Trigonal TaNb2B6 from first principles

This crystal was modelled from TaB2 (P6/mmm) by replacing 66.7% of the Ta by Nb in an ordered pattern.

VASP relaxed the cell in PBEsol, with PBE PAW potentials (B, Nb_sv, Ta_pv), a 520 eV cutoff, Gaussian smearing of 0.1 eV. A copy was also relaxed with the machine-learned potential PET-OMAD-S.

Computing times, on virtual CPUs of a shared server
Method | k-points | One run
PBEsol (VASP) | 7×7×7 | 88 s on 1 CPU
PET-OMAD-S | n/a | under 1 s on 1 CPU
One run is the wall time to compute the 9-atom cell from scratch, at fixed geometry with those k-points, plus any analysis of its bands, orbitals and charges, which differs between methods.

The thermal expansion is from quasi-harmonic theory to first order, for the perfect crystal. Against 85 measured crystals, PBEsol's mean coefficient was typically 8% off in insulators and 12% in metals, mostly too low, and one time in ten a quarter off or more. The phonons were computed in supercells, with k-meshes of their own and a smearing of 0.3 eV. The learned potential's expansion is only a rough guide: typically 10% off PBEsol's, and at times a third or more. A metal's electrons add a small part, which the learned potential leaves out. The heat capacity is that of harmonic phonons and any free electrons at the static lattice, with the work of expansion. Against 97 measured crystals, PBEsol's heat capacity was typically 1.5% off, and one time in ten 5% or more.

The crystal is trigonal (R-3m). Its primitive cell in POSCAR format:
TaNb2B6
1.0
1.5458 2.6774 -3.2906
1.5458 -2.6774 -3.2906
-3.0916 0 -3.2906
B Nb Ta
6 2 1
Direct
0.1667 0.8331 0.5002
0.5002 0.1667 0.8331
0.8331 0.5002 0.1667
0.1667 0.5002 0.8331
0.5002 0.8331 0.1667
0.8331 0.1667 0.5002
0 0 0
0.3333 0.3333 0.3333
0.6667 0.6667 0.6667

Formation energy (eV/atom): PBEsol gives −0.765, PET-OMAD-S gives −0.767
Volume per atom (Å³): PBEsol gives 9.08, PET-OMAD-S gives 9.08
Mean linear thermal expansion coefficient at 300 K (10⁻⁶/K): PBEsol gives 5.73, PET-OMAD-S gives 7.60
Heat capacity at constant pressure at 300 K (J/(K·mol of atoms)): PBEsol gives 16.6, PET-OMAD-S gives 16.9

It has no band gap in PBEsol, and the states at the Fermi level are mainly Nb d, Ta d and B p.

At 0 K, PBEsol finds no imaginary vibration at the zone centre. Its PBEsol energy of mixing from TaB2 and NbB2 in the P6/mmm structure is −4 meV/atom.